Relaxed structures: LaCo2B2

A uniaxial stress strained LaCo2B2 along [001]. Positive strain is tensile. The atoms and the rest of the lattice relaxed, so that the only stress is the imposed one.

LaCo2B2 (I4/mmm), -1.5% uniaxial strain along [001], relaxed in r2SCAN (VASP):
{"group": "I4/mmm", "cell": {"a": 3.594, "c": 10.103}, "sites": [["B", "4e", 0, 0, 0.3319], ["Co", "4d", 0, 0.5, 0.25], ["La", "2a", 0, 0, 0]]}

LaCo2B2 (I4/mmm), -1.5% uniaxial strain along [001], relaxed in PBEsol (VASP):
{"group": "I4/mmm", "cell": {"a": 3.57, "c": 9.957}, "sites": [["B", "4e", 0, 0, 0.3349], ["Co", "4d", 0, 0.5, 0.25], ["La", "2a", 0, 0, 0]]}

LaCo2B2 (I4/mmm), +1.5% uniaxial strain along [001], relaxed in r2SCAN (VASP):
{"group": "I4/mmm", "cell": {"a": 3.572, "c": 10.411}, "sites": [["B", "4e", 0, 0, 0.3306], ["Co", "4d", 0, 0.5, 0.25], ["La", "2a", 0, 0, 0]]}

LaCo2B2 (I4/mmm), +1.5% uniaxial strain along [001], relaxed in PBEsol (VASP):
{"group": "I4/mmm", "cell": {"a": 3.548, "c": 10.26}, "sites": [["B", "4e", 0, 0, 0.3336], ["Co", "4d", 0, 0.5, 0.25], ["La", "2a", 0, 0, 0]]}

LaCo2B2 (I4/mmm), +3% uniaxial strain along [001], relaxed in r2SCAN (VASP):
{"group": "I4/mmm", "cell": {"a": 3.561, "c": 10.564}, "sites": [["B", "4e", 0, 0, 0.3302], ["Co", "4d", 0, 0.5, 0.25], ["La", "2a", 0, 0, 0]]}

LaCo2B2 (I4/mmm), +3% uniaxial strain along [001], other dimensions held, relaxed in r2SCAN (VASP):
{"group": "I4/mmm", "cell": {"a": 3.583, "c": 10.564}, "sites": [["B", "4e", 0, 0, 0.3293], ["Co", "4d", 0, 0.5, 0.25], ["La", "2a", 0, 0, 0]]}
